Orthorhombic Cd2GaTaP4 from first principles

This crystal was built from Cd2GaTaAs4 (Pmm2; itself made from CdSnAs2 by substitution) by replacing As by P.

PBEsol: plane-wave DFT (our DFT code), gave the structure
PBE0: hybrid DFT (VASP), at the PBEsol geometry
PET-OMat-S: machine-learned potential, relaxed for itself
LDA: plane-wave DFT (VASP), relaxed for itself

Computing times, on virtual CPUs of a shared Intel Xeon (Granite Rapids) server
Method | k-points | One run
PBEsol (our DFT code) | 6×3×4 | 53 s on 1 CPU
LDA (VASP) | 6×3×4 | not given
PBE0 (VASP) | 4×2×2 | not given
PET-OMat-S | n/a | under 1 s on 1 CPU
One run is the wall time to compute the 8-atom cell from scratch, at fixed geometry with those k-points, plus any analysis of its bands, orbitals and charges, which differs between methods.

The formation energy's elemental references include orthorhombic P.

The crystal is orthorhombic (Pmm2). Its primitive cell in extended XYZ format, in Å:
8
Lattice="3.9421 0 0 0 8.0099 0 0 0 5.8153" pbc="T T T"
Ga 1.971 4.005 2.84
P 1.971 6.006 4.219
P 0 0 1.589
P 1.971 2.004 4.219
P 0 4.005 1.578
Cd 0 5.946 0.017
Cd 0 2.064 0.017
Ta 1.971 0 2.967

Ta has 4 P at 2.36 to 2.41 Å; Cd has 4 P at 2.49 to 2.59 Å; Ga has 4 P at 2.34 to 2.43 Å.

At 0 K, PBEsol finds no imaginary vibration at the zone centre.

Property | PBEsol | PBE0 | PET-OMat-S | LDA
Band gap (eV) | 0.08 | 1.41 | n/a | 0.00
Formation energy (eV/atom) | −0.069 | n/a | −0.128 | −0.056
Volume per atom (Å³) | 22.95 | n/a | 24.05 | 22.46
Bulk modulus (GPa) | 72 | n/a | 62 | n/a
Shear modulus (GPa) | 18 | n/a | 18 | n/a
Debye temperature from elasticity (K) | 214 | n/a | 216 | n/a
Highest TO phonon at Γ (cm⁻¹) | 397 | n/a | 389 | n/a